Monoclinic AuCuAl2 from first principles

The starting structure is that of AuAl (P2_1/m), with half of the Au replaced by Cu in one ordered arrangement.

Method
VASP relaxed the cell in PBEsol, with PBE PAW potentials (Al, Cu, Au), a 500 eV cutoff, Gaussian smearing of 0.1 eV. A copy was also relaxed with the machine-learned potential PET-MAD-S 1.6.

Computing times, on virtual CPUs of a shared server
Method | k-points | One run
PBEsol (VASP) | 6×12×6 | 4.2 min on 1 CPU
PET-MAD-S 1.6 | n/a | under 1 s on 1 CPU
One run is the wall time to compute the 8-atom cell from scratch, at fixed geometry with those k-points, plus any analysis of its bands, orbitals and charges, which differs between methods.

The density of states is a broadened average over interpolated bands, and can be 20% or more from the value at the Fermi level itself.

Properties
Property | PBEsol | PET-MAD-S 1.6
Formation energy (eV/atom) | −0.268 | −0.223
Volume per atom (Å³) | 15.36 | 15.56
Bulk modulus (GPa) | n/a | 101
Density of states at E_F (states/eV per atom) | 0.23 | n/a
Highest phonon at Γ (cm⁻¹) | 358 | 346

It has no band gap in PBEsol. The force field EAM has no result, as it relaxes the parent to another structure.

Stability
At 0 K, PBEsol finds no imaginary vibration at the zone centre.

Structure
data_AuCuAl2
_symmetry_space_group_name_H-M 'P21/m'
_symmetry_Int_Tables_number 11
_cell_length_a 6.202
_cell_length_b 3.145
_cell_length_c 6.316
_cell_angle_alpha 90
_cell_angle_beta 94.2
_cell_angle_gamma 90
loop_
_atom_site_label
_atom_site_fract_x
_atom_site_fract_y
_atom_site_fract_z
Al1 0.4784 0.25 0.1935
Al2 0.0919 0.25 0.6716
Cu1 0.676 0.25 0.5414
Au1 0.1898 0.75 0.0256